YLuSbTe (C2/m)

This crystal was built from Y2SbTe (R-3m) by replacing 50% of the Y by Lu in an ordered pattern.

How was it computed?
Structure relaxed by r2SCAN in our DFT code. Relaxed separately: the hybrid HSE06 (our DFT code) and PBEsol (our DFT code).

Computing times, on virtual CPUs of a shared AMD EPYC server
Method | k-points | One run
r2SCAN (our DFT code) | 9×9×5 | 83 s on 2 CPUs
PBEsol (our DFT code) | 9×9×5 | 98 s on 1 CPU
r2SCAN+D3(BJ)-ATM (our DFT code) | 9×9×5 | 57 s on 2 CPUs
HISS (our DFT code) | 7×7×4 | 56 s on 8 CPUs
HSE06 (our DFT code) | 7×7×4 | 52 s on 8 CPUs
One run is the wall time to compute the 8-atom cell from scratch, at fixed geometry with those k-points, plus any analysis of its bands, orbitals and charges, which differs between methods.

HSE06 tends to make a metal's bands too wide and its moments too large, so a GGA is often nearer to measurement. The density of states is a broadened average over interpolated bands, and can be 20% or more from the value at the Fermi level itself.

What does the calculation predict?
Property | r2SCAN | HSE06 | PBEsol
Formation energy (eV/atom) | −1.413 | −1.411 | −1.229
Volume per atom (Å³) | 28.73 | 28.62 | 27.60
Bulk modulus (GPa) | n/a | 65 | 67
Density of states within 0.4 eV of E_F (states/eV per atom) | 0.39 | 0.35 | 0.39
Shear modulus (GPa) | n/a | 37 | 37

It has no band gap in r2SCAN, and the states at the Fermi level are mainly Y d and Lu d. It has none in HISS or HSE06 either. GAM in the program VASP disagrees on the formation energy, giving −0.597 eV/atom. The machine-learned potential PET-OMAD-S disagrees on the shear modulus, giving 18 GPa.

What is known of its stability?
At 0 K, r2SCAN finds no imaginary vibration at the zone centre, though the machine-learned potential PET-OMAD-S finds it unstable, with imaginary vibration in a supercell of 16 atoms (down to 31i cm⁻¹).

Where are the atoms?
{"space_group": "C2/m (No. 12)", "abc_angstrom": [14.376, 4.329, 7.5], "angles": [90, 100.02, 90], "sites": [["Lu", "4i", 0.3846, 0, 0.1295], ["Y", "4i", 0.1215, 0, 0.375], ["Sb", "2a", 0, 0, 0], ["Sb", "2d", 0, 0.5, 0.5], ["Te", "4i", 0.752, 0, 0.2388]]}